C6H10ClNO2 (P-1)

This crystal was built from C6H10INO2 (P-1) by replacing I by Cl.

We optimised the atoms and lattice with plane-wave HSE06+D3 in VASP, keeping the symmetry. For comparison we relaxed it with r2SCAN+D3(BJ) (our DFT code).

Computing times, on virtual CPUs of a shared AMD EPYC server
Method | k-points | One run
HSE06+D3 (VASP) | 3×3×2 | not given
r2SCAN+D3(BJ) (our DFT code) | 4×4×2 | 56 s on 1 CPU
HSE06+BSE (VASP) | 4×4×2 | not given
One run is the wall time to compute the 40-atom cell from scratch, at fixed geometry with those k-points, plus any analysis of its bands, orbitals and charges, which differs between methods. Semilocal runs correct the energies, forces and stresses of HSE06+D3 (VASP) for a coarse k-mesh, and a single run's time leaves them out. The time of a method with +BSE in its name includes its semilocal bands and screening, but not the run whose gap it borrows.

The formation energy's elemental references include diamond-cubic C. HSE06+D3 (VASP): In tests on layered crystals, this functional mostly had a layer's own lattice within 1%, but put the layers 2 to 3% too far apart. The HSE06+D3 k-mesh is coarse, which can put its gap about 0.05 eV off.

Triclinic, P-1 (No. 2), with a = 5.919 Å, b = 6.211 Å, c = 11.462 Å, α = 101.0°, β = 91.8°, γ = 115.5°
H 2i (0.506, 0.044, 0.2474), 2i (0.980, 0.073, 0.1197), 2i (0.540, 0.450, 0.3645), 2i (0.489, 0.233, 0.4526), 2i (0.207, 0.523, 0.5393), 2i (0.208, 0.620, 0.2082), 2i (0.079, 0.672, 0.3409), 2i (0.203, 0.457, 0.3200), 2i (0.226, 0.373, 0.8338), 2i (0.493, 0.350, 0.1579)
C 2i (0.680, 0.189, 0.3000), 2i (0.623, 0.346, 0.4007), 2i (0.844, 0.330, 0.2135), 2i (0.099, 0.532, 0.2747), 2i (0.692, 0.428, 0.1445), 2i (0.806, 0.189, 0.0073)
N 2i (0.873, 0.164, 0.1142)
O 2i (0.703, 0.347, 0.0198), 2i (0.174, 0.911, 0.0922)
Cl 2i (0.828, 0.030, 0.3634)

Band gap (eV): HSE06+D3 gives 6.79, r2SCAN+D3(BJ) gives 5.45
Formation energy (eV/atom): r2SCAN+D3(BJ) gives −0.399
Volume per atom (Å³): HSE06+D3 gives 9.26, r2SCAN+D3(BJ) gives 9.07
Harmonic-mean electron mass (m_e): r2SCAN+D3(BJ) gives 4.214

In HSE06+D3 the gap is indirect; the valence edge is mainly N p, C p and O p. The hybrid M06-SX in the program VASP has no result, as it failed a test of convergence. The machine-learned potential MACE-MPA-0+D3(BJ) has no result, as it relaxes the crystal to another structure. Excitons were added by the Bethe-Salpeter equation (HSE06+BSE, in VASP), on PBEsol bands moved rigidly to the gap of HSE06+D3. In tests, such excitons' binding energies lay up to 35% above those of published calculations. The ions are held still. In a polar crystal their screening weakens the real binding, at times severalfold if it is well under 1 eV. The equation's k-mesh and limited bands can put its refractive index 5% off, or 10% near the absorption edge. HSE06's gap is often 1 to 3 eV too narrow in a wide-gap crystal, and about 1 eV in a thin film, which puts the excitons too low by as much, and an index up to 15% too high. In HSE06+BSE, the lowest direct exciton's binding energy is 2.43 eV, the lowest bright exciton's energy is 5.77 eV and the mean refractive index at 589 nm is 1.68. The binding energy counts from the smallest direct gap, and that exciton is dark or weak.

At 0 K, rVV10 in our DFT code finds no imaginary vibration at the zone centre.